Relaxed structures: Ni7PtSn8

A uniaxial stress strained Ni7PtSn8 along [1-100]. Positive strain is tensile. The atoms and the rest of the lattice relaxed, so that the only stress is the imposed one.

Ni7PtSn8 (P-3m1), relaxed in HSE06:
{"group": "P-3m1", "cell": {"a": 7.899, "c": 5.134}, "sites": [["Ni", "1a", 0, 0, 0], ["Ni", "3e", 0, 0.5, 0], ["Ni", "3f", 0, 0.5, 0.5], ["Pt", "1b", 0, 0, 0.5], ["Sn", "2d", "1/3", "2/3", 0.2559], ["Sn", "6i", 0.1716, 0.3431, 0.7577]]}

Ni7PtSn8 (P-3m1), relaxed in HISS:
{"group": "P-3m1", "cell": {"a": 7.837, "c": 5.133}, "sites": [["Ni", "1a", 0, 0, 0], ["Ni", "3e", 0, 0.5, 0], ["Ni", "3f", 0, 0.5, 0.5], ["Pt", "1b", 0, 0, 0.5], ["Sn", "2d", "1/3", "2/3", 0.256], ["Sn", "6i", 0.1717, 0.3434, 0.7581]]}

Ni7PtSn8 (P-3m1), -0.75% uniaxial strain along [1-100], relaxed in r2SCAN:
{"group": "C2/m", "cell": {"a": 13.657, "b": 7.974, "c": 5.117, "beta": 90.04}, "sites": [["Ni", "2a", 0, 0, 0], ["Ni", "2b", 0, 0.5, 0], ["Ni", "2c", 0, 0, 0.5], ["Ni", "4e", 0.25, 0.25, 0], ["Ni", "4f", 0.25, 0.25, 0.5], ["Pt", "2d", 0, 0.5, 0.5], ["Sn", "4i", 0.1674, 0, 0.2557], ["Sn", "4i", 0.1723, 0.5, 0.2421], ["Sn", "8j", 0.085, 0.2427, 0.7578]]}

Ni7PtSn8 (P-3m1), -0.75% uniaxial strain along [1-100], relaxed in PBEsol:
{"group": "C2/m", "cell": {"a": 13.6, "b": 7.942, "c": 5.087, "beta": 90.04}, "sites": [["Ni", "2a", 0, 0, 0], ["Ni", "2b", 0, 0.5, 0], ["Ni", "2c", 0, 0, 0.5], ["Ni", "4e", 0.25, 0.25, 0], ["Ni", "4f", 0.25, 0.25, 0.5], ["Pt", "2d", 0, 0.5, 0.5], ["Sn", "4i", 0.1674, 0, 0.2555], ["Sn", "4i", 0.1724, 0.5, 0.2421], ["Sn", "8j", 0.0851, 0.2426, 0.7577]]}

Ni7PtSn8 (P-3m1), -0.75% uniaxial strain along [1-100], relaxed in HSE06:
{"group": "C2/m", "cell": {"a": 13.579, "b": 7.93, "c": 5.141, "beta": 90.04}, "sites": [["Ni", "2a", 0, 0, 0], ["Ni", "2b", 0, 0.5, 0], ["Ni", "2c", 0, 0, 0.5], ["Ni", "4e", 0.25, 0.25, 0], ["Ni", "4f", 0.25, 0.25, 0.5], ["Pt", "2d", 0, 0.5, 0.5], ["Sn", "4i", 0.1674, 0, 0.2558], ["Sn", "4i", 0.1724, 0.5, 0.2422], ["Sn", "8j", 0.085, 0.2427, 0.7578]]}

Ni7PtSn8 (P-3m1), -0.75% uniaxial strain along [1-100], relaxed in HISS:
{"group": "C2/m", "cell": {"a": 13.474, "b": 7.87, "c": 5.139, "beta": 90.04}, "sites": [["Ni", "2a", 0, 0, 0], ["Ni", "2b", 0, 0.5, 0], ["Ni", "2c", 0, 0, 0.5], ["Ni", "4e", 0.25, 0.25, 0], ["Ni", "4f", 0.25, 0.25, 0.5], ["Pt", "2d", 0, 0.5, 0.5], ["Sn", "4i", 0.1674, 0, 0.256], ["Sn", "4i", 0.1726, 0.5, 0.2419], ["Sn", "8j", 0.0851, 0.2424, 0.7581]]}

Ni7PtSn8 (P-3m1), -1.5% uniaxial strain along [1-100], relaxed in r2SCAN:
{"group": "C2/m", "cell": {"a": 13.554, "b": 8.004, "c": 5.124, "beta": 90.07}, "sites": [["Ni", "2a", 0, 0, 0], ["Ni", "2b", 0, 0.5, 0], ["Ni", "2c", 0, 0, 0.5], ["Ni", "4e", 0.25, 0.25, 0], ["Ni", "4f", 0.25, 0.25, 0.5], ["Pt", "2d", 0, 0.5, 0.5], ["Sn", "4i", 0.1681, 0, 0.2556], ["Sn", "4i", 0.1732, 0.5, 0.2419], ["Sn", "8j", 0.0843, 0.2427, 0.7578]]}

Ni7PtSn8 (P-3m1), -1.5% uniaxial strain along [1-100], relaxed in PBEsol:
{"group": "C2/m", "cell": {"a": 13.497, "b": 7.972, "c": 5.094, "beta": 90.07}, "sites": [["Ni", "2a", 0, 0, 0], ["Ni", "2b", 0, 0.5, 0], ["Ni", "2d", 0, 0.5, 0.5], ["Ni", "4e", 0.25, 0.25, 0], ["Ni", "4f", 0.25, 0.25, 0.5], ["Pt", "2c", 0, 0, 0.5], ["Sn", "4i", 0.1681, 0.5, 0.2554], ["Sn", "4i", 0.1732, 0, 0.2419], ["Sn", "8j", 0.0843, 0.2574, 0.7577]]}

Ni7PtSn8 (P-3m1), -1.5% uniaxial strain along [1-100], relaxed in HSE06:
{"group": "C2/m", "cell": {"a": 13.476, "b": 7.96, "c": 5.148, "beta": 90.08}, "sites": [["Ni", "2a", 0, 0, 0], ["Ni", "2b", 0, 0.5, 0], ["Ni", "2d", 0, 0.5, 0.5], ["Ni", "4e", 0.25, 0.25, 0], ["Ni", "4f", 0.25, 0.25, 0.5], ["Pt", "2c", 0, 0, 0.5], ["Sn", "4i", 0.1681, 0.5, 0.2557], ["Sn", "4i", 0.1732, 0, 0.2421], ["Sn", "8j", 0.0842, 0.2573, 0.7578]]}

Ni7PtSn8 (P-3m1), -1.5% uniaxial strain along [1-100], relaxed in HISS:
{"group": "C2/m", "cell": {"a": 13.372, "b": 7.902, "c": 5.146, "beta": 90.08}, "sites": [["Ni", "2a", 0, 0, 0], ["Ni", "2b", 0, 0.5, 0], ["Ni", "2c", 0, 0, 0.5], ["Ni", "4e", 0.25, 0.25, 0], ["Ni", "4f", 0.25, 0.25, 0.5], ["Pt", "2d", 0, 0.5, 0.5], ["Sn", "4i", 0.1683, 0, 0.2558], ["Sn", "4i", 0.1735, 0.5, 0.2418], ["Sn", "8j", 0.0843, 0.2424, 0.7582]]}

Ni7PtSn8 (P-3m1), -2.25% uniaxial strain along [1-100], relaxed in r2SCAN:
{"group": "C2/m", "cell": {"a": 13.45, "b": 8.033, "c": 5.131, "beta": 90.1}, "sites": [["Ni", "2a", 0, 0, 0], ["Ni", "2b", 0, 0.5, 0], ["Ni", "2d", 0, 0.5, 0.5], ["Ni", "4e", 0.25, 0.25, 0], ["Ni", "4f", 0.25, 0.25, 0.5], ["Pt", "2c", 0, 0, 0.5], ["Sn", "4i", 0.1689, 0.5, 0.2555], ["Sn", "4i", 0.174, 0, 0.2418], ["Sn", "8j", 0.0835, 0.2573, 0.7577]]}

Ni7PtSn8 (P-3m1), -2.25% uniaxial strain along [1-100], relaxed in PBEsol:
{"group": "C2/m", "cell": {"a": 13.394, "b": 8.001, "c": 5.102, "beta": 90.1}, "sites": [["Ni", "2a", 0, 0, 0], ["Ni", "2b", 0, 0.5, 0], ["Ni", "2c", 0, 0, 0.5], ["Ni", "4e", 0.25, 0.25, 0], ["Ni", "4f", 0.25, 0.25, 0.5], ["Pt", "2d", 0, 0.5, 0.5], ["Sn", "4i", 0.1689, 0, 0.2554], ["Sn", "4i", 0.174, 0.5, 0.2417], ["Sn", "8j", 0.0835, 0.2426, 0.7577]]}

Ni7PtSn8 (P-3m1), -2.25% uniaxial strain along [1-100], relaxed in HSE06:
{"group": "C2/m", "cell": {"a": 13.373, "b": 7.989, "c": 5.156, "beta": 90.12}, "sites": [["Ni", "2a", 0, 0, 0], ["Ni", "2b", 0, 0.5, 0], ["Ni", "2c", 0, 0, 0.5], ["Ni", "4e", 0.25, 0.25, 0], ["Ni", "4f", 0.25, 0.25, 0.5], ["Pt", "2d", 0, 0.5, 0.5], ["Sn", "4i", 0.1689, 0, 0.2556], ["Sn", "4i", 0.1741, 0.5, 0.2419], ["Sn", "8j", 0.0834, 0.2426, 0.7579]]}

Ni7PtSn8 (P-3m1), -2.25% uniaxial strain along [1-100], relaxed in HISS:
{"group": "C2/m", "cell": {"a": 13.27, "b": 7.931, "c": 5.156, "beta": 90.12}, "sites": [["Ni", "2a", 0, 0, 0], ["Ni", "2b", 0, 0.5, 0], ["Ni", "2c", 0, 0, 0.5], ["Ni", "4e", 0.25, 0.25, 0], ["Ni", "4f", 0.25, 0.25, 0.5], ["Pt", "2d", 0, 0.5, 0.5], ["Sn", "4i", 0.1691, 0, 0.2556], ["Sn", "4i", 0.1745, 0.5, 0.2417], ["Sn", "8j", 0.0834, 0.2424, 0.7582]]}

Ni7PtSn8 (P-3m1), -2.25% uniaxial strain along [1-100], other dimensions held, relaxed in r2SCAN:
{"group": "C2/m", "cell": {"a": 13.45, "b": 7.944, "c": 5.11, "beta": 90.0}, "sites": [["Ni", "2a", 0, 0, 0], ["Ni", "2b", 0, 0.5, 0], ["Ni", "2c", 0, 0, 0.5], ["Ni", "4e", 0.25, 0.25, 0], ["Ni", "4f", 0.25, 0.25, 0.5], ["Pt", "2d", 0, 0.5, 0.5], ["Sn", "4i", 0.1682, 0, 0.2556], ["Sn", "4i", 0.1733, 0.5, 0.2417], ["Sn", "8j", 0.0843, 0.2426, 0.758]]}

Ni7PtSn8 (P-3m1), -2.25% uniaxial strain along [1-100], other dimensions held, relaxed in PBEsol:
{"group": "C2/m", "cell": {"a": 13.394, "b": 7.911, "c": 5.08, "beta": 90.0}, "sites": [["Ni", "2a", 0, 0, 0], ["Ni", "2b", 0, 0.5, 0], ["Ni", "2c", 0, 0, 0.5], ["Ni", "4e", 0.25, 0.25, 0], ["Ni", "4f", 0.25, 0.25, 0.5], ["Pt", "2d", 0, 0.5, 0.5], ["Sn", "4i", 0.1682, 0, 0.2554], ["Sn", "4i", 0.1733, 0.5, 0.2416], ["Sn", "8j", 0.0843, 0.2425, 0.758]]}

Ni7PtSn8 (P-3m1), -2.25% uniaxial strain along [1-100], other dimensions held, relaxed in HSE06:
{"group": "C2/m", "cell": {"a": 13.373, "b": 7.899, "c": 5.134, "beta": 90.0}, "sites": [["Ni", "2a", 0, 0, 0], ["Ni", "2b", 0, 0.5, 0], ["Ni", "2c", 0, 0, 0.5], ["Ni", "4e", 0.25, 0.25, 0], ["Ni", "4f", 0.25, 0.25, 0.5], ["Pt", "2d", 0, 0.5, 0.5], ["Sn", "4i", 0.1682, 0, 0.2557], ["Sn", "4i", 0.1734, 0.5, 0.2418], ["Sn", "8j", 0.0843, 0.2425, 0.7581]]}

Ni7PtSn8 (P-3m1), -2.25% uniaxial strain along [1-100], other dimensions held, relaxed in HISS:
{"group": "C2/m", "cell": {"a": 13.27, "b": 7.838, "c": 5.133, "beta": 90.0}, "sites": [["Ni", "2a", 0, 0, 0], ["Ni", "2b", 0, 0.5, 0], ["Ni", "2c", 0, 0, 0.5], ["Ni", "4e", 0.25, 0.25, 0], ["Ni", "4f", 0.25, 0.25, 0.5], ["Pt", "2d", 0, 0.5, 0.5], ["Sn", "4i", 0.1683, 0, 0.2557], ["Sn", "4i", 0.1736, 0.5, 0.2415], ["Sn", "8j", 0.0844, 0.2423, 0.7584]]}
